Relaxed structures: BaTiO3

A uniaxial stress strained BaTiO3 along [110]. Positive strain is tensile. The atoms and the rest of the lattice relaxed, so that the only stress is the imposed one.

BaTiO3 (Pm-3m), -1.2% uniaxial strain along [110], relaxed in r2SCAN (our DFT code):
{"group": "Cmmm", "cell": {"a": 5.581, "b": 5.658, "c": 4.009}, "sites": [["Ba", "2c", 0, 0.5, 0.5], ["O", "2d", 0, 0, 0.5], ["O", "4e", 0.25, 0.25, 0], ["Ti", "2a", 0, 0, 0]]}

BaTiO3 (Pm-3m), -1.2% uniaxial strain along [110], relaxed in PBEsol (our DFT code):
{"group": "Cmmm", "cell": {"a": 5.547, "b": 5.626, "c": 3.984}, "sites": [["Ba", "2c", 0, 0.5, 0.5], ["O", "2d", 0, 0, 0.5], ["O", "4e", 0.25, 0.25, 0], ["Ti", "2a", 0, 0, 0]]}

BaTiO3 (Pm-3m), -2.4% uniaxial strain along [110], relaxed in r2SCAN (our DFT code):
{"group": "Cmmm", "cell": {"a": 5.513, "b": 5.669, "c": 4.025}, "sites": [["Ba", "2c", 0, 0.5, 0.5], ["O", "2d", 0, 0, 0.5], ["O", "4e", 0.25, 0.25, 0], ["Ti", "2a", 0, 0, 0]]}

BaTiO3 (Pm-3m), -2.4% uniaxial strain along [110], relaxed in PBEsol (our DFT code):
{"group": "Cmmm", "cell": {"a": 5.479, "b": 5.639, "c": 3.998}, "sites": [["Ba", "2c", 0, 0.5, 0.5], ["O", "2d", 0, 0, 0.5], ["O", "4e", 0.25, 0.25, 0], ["Ti", "2a", 0, 0, 0]]}

BaTiO3 (Pm-3m), -3.6% uniaxial strain along [110], relaxed in r2SCAN (our DFT code):
{"group": "Cmmm", "cell": {"a": 5.445, "b": 5.681, "c": 4.041}, "sites": [["Ba", "2c", 0, 0.5, 0.5], ["O", "2d", 0, 0, 0.5], ["O", "4e", 0.25, 0.25, 0], ["Ti", "2a", 0, 0, 0]]}

BaTiO3 (Pm-3m), -3.6% uniaxial strain along [110], relaxed in PBEsol (our DFT code):
{"group": "Cmmm", "cell": {"a": 5.412, "b": 5.653, "c": 4.013}, "sites": [["Ba", "2c", 0, 0.5, 0.5], ["O", "2d", 0, 0, 0.5], ["O", "4e", 0.25, 0.25, 0], ["Ti", "2a", 0, 0, 0]]}

BaTiO3 (Pm-3m), -3.6% uniaxial strain along [110], relaxed in LDA (VASP):
{"group": "Cmmm", "cell": {"a": 5.374, "b": 5.62, "c": 3.982}, "sites": [["Ba", "2c", 0, 0.5, 0.5], ["O", "2d", 0, 0, 0.5], ["O", "4e", 0.25, 0.25, 0], ["Ti", "2a", 0, 0, 0]]}

BaTiO3 (Pm-3m), -3.6% uniaxial strain along [110], other dimensions held, relaxed in r2SCAN (our DFT code):
{"group": "Cmmm", "cell": {"a": 5.445, "b": 5.649, "c": 3.994}, "sites": [["Ba", "2c", 0, 0.5, 0.5], ["O", "2d", 0, 0, 0.5], ["O", "4e", 0.25, 0.25, 0], ["Ti", "2a", 0, 0, 0]]}

BaTiO3 (Pm-3m), -3.6% uniaxial strain along [110], other dimensions held, relaxed in PBEsol (our DFT code):
{"group": "Cmmm", "cell": {"a": 5.412, "b": 5.614, "c": 3.97}, "sites": [["Ba", "2c", 0, 0.5, 0.5], ["O", "2d", 0, 0, 0.5], ["O", "4e", 0.25, 0.25, 0], ["Ti", "2a", 0, 0, 0]]}
